Relaxed structures: Pd3Sn

Biaxial strain was applied to Pd3Sn in the (111) plane. Positive strain is tensile. The atoms and the rest of the lattice relaxed, so that the only stress is the imposed one.

Pd3Sn (Pm-3m), -3% biaxial strain in the (111) plane, relaxed in r2SCAN (VASP):
{"group": "R-3m", "cell": {"a": 5.498, "c": 7.129}, "sites": [["Pd", "9e", 0, 0.5, 0], ["Sn", "3a", 0, 0, 0]]}

Pd3Sn (Pm-3m), -3% biaxial strain in the (111) plane, relaxed in PBEsol (VASP):
{"group": "R-3m", "cell": {"a": 5.453, "c": 7.067}, "sites": [["Pd", "9e", 0, 0.5, 0], ["Sn", "3a", 0, 0, 0]]}

Pd3Sn (Pm-3m), -3% biaxial strain in the (111) plane, relaxed in LDA (our DFT code):
{"group": "R-3m", "cell": {"a": 5.403, "c": 7.008}, "sites": [["Pd", "9e", 0, 0.5, 0], ["Sn", "3a", 0, 0, 0]]}

Pd3Sn (Pm-3m), -1.5% biaxial strain in the (111) plane, relaxed in r2SCAN (VASP):
{"group": "R-3m", "cell": {"a": 5.583, "c": 7.034}, "sites": [["Pd", "9e", 0, 0.5, 0], ["Sn", "3a", 0, 0, 0]]}

Pd3Sn (Pm-3m), -1.5% biaxial strain in the (111) plane, relaxed in PBEsol (VASP):
{"group": "R-3m", "cell": {"a": 5.537, "c": 6.974}, "sites": [["Pd", "9e", 0, 0.5, 0], ["Sn", "3a", 0, 0, 0]]}

Pd3Sn (Pm-3m), -1.5% biaxial strain in the (111) plane, relaxed in LDA (our DFT code):
{"group": "R-3m", "cell": {"a": 5.487, "c": 6.913}, "sites": [["Pd", "9e", 0, 0.5, 0], ["Sn", "3a", 0, 0, 0]]}

Pd3Sn (Pm-3m), +1.5% biaxial strain in the (111) plane, relaxed in r2SCAN (VASP):
{"group": "R-3m", "cell": {"a": 5.753, "c": 6.853}, "sites": [["Pd", "9e", 0, 0.5, 0], ["Sn", "3a", 0, 0, 0]]}

Pd3Sn (Pm-3m), +1.5% biaxial strain in the (111) plane, relaxed in PBEsol (VASP):
{"group": "R-3m", "cell": {"a": 5.706, "c": 6.799}, "sites": [["Pd", "9e", 0, 0.5, 0], ["Sn", "3a", 0, 0, 0]]}

Pd3Sn (Pm-3m), +1.5% biaxial strain in the (111) plane, relaxed in LDA (our DFT code):
{"group": "R-3m", "cell": {"a": 5.654, "c": 6.733}, "sites": [["Pd", "9e", 0, 0.5, 0], ["Sn", "3a", 0, 0, 0]]}

Pd3Sn (Pm-3m), +3% biaxial strain in the (111) plane, relaxed in r2SCAN (VASP):
{"group": "R-3m", "cell": {"a": 5.838, "c": 6.761}, "sites": [["Pd", "9e", 0, 0.5, 0], ["Sn", "3a", 0, 0, 0]]}

Pd3Sn (Pm-3m), +3% biaxial strain in the (111) plane, relaxed in PBEsol (VASP):
{"group": "R-3m", "cell": {"a": 5.79, "c": 6.71}, "sites": [["Pd", "9e", 0, 0.5, 0], ["Sn", "3a", 0, 0, 0]]}

Pd3Sn (Pm-3m), +3% biaxial strain in the (111) plane, relaxed in LDA (our DFT code):
{"group": "R-3m", "cell": {"a": 5.737, "c": 6.643}, "sites": [["Pd", "9e", 0, 0.5, 0], ["Sn", "3a", 0, 0, 0]]}

Pd3Sn (Pm-3m), +3% biaxial strain in the (111) plane, relaxed in rSCAN (VASP):
{"group": "R-3m", "cell": {"a": 5.834, "c": 6.758}, "sites": [["Pd", "9e", 0, 0.5, 0], ["Sn", "3a", 0, 0, 0]]}

Pd3Sn (Pm-3m), +3% biaxial strain in the (111) plane, other dimensions held, relaxed in r2SCAN (VASP):
{"group": "R-3m", "cell": {"a": 5.838, "c": 6.942}, "sites": [["Pd", "9e", 0, 0.5, 0], ["Sn", "3a", 0, 0, 0]]}

Pd3Sn (Pm-3m), +3% biaxial strain in the (111) plane, other dimensions held, relaxed in PBEsol (VASP):
{"group": "R-3m", "cell": {"a": 5.79, "c": 6.885}, "sites": [["Pd", "9e", 0, 0.5, 0], ["Sn", "3a", 0, 0, 0]]}

Pd3Sn (Pm-3m), +3% biaxial strain in the (111) plane, other dimensions held, relaxed in LDA (our DFT code):
{"group": "R-3m", "cell": {"a": 5.737, "c": 6.822}, "sites": [["Pd", "9e", 0, 0.5, 0], ["Sn", "3a", 0, 0, 0]]}
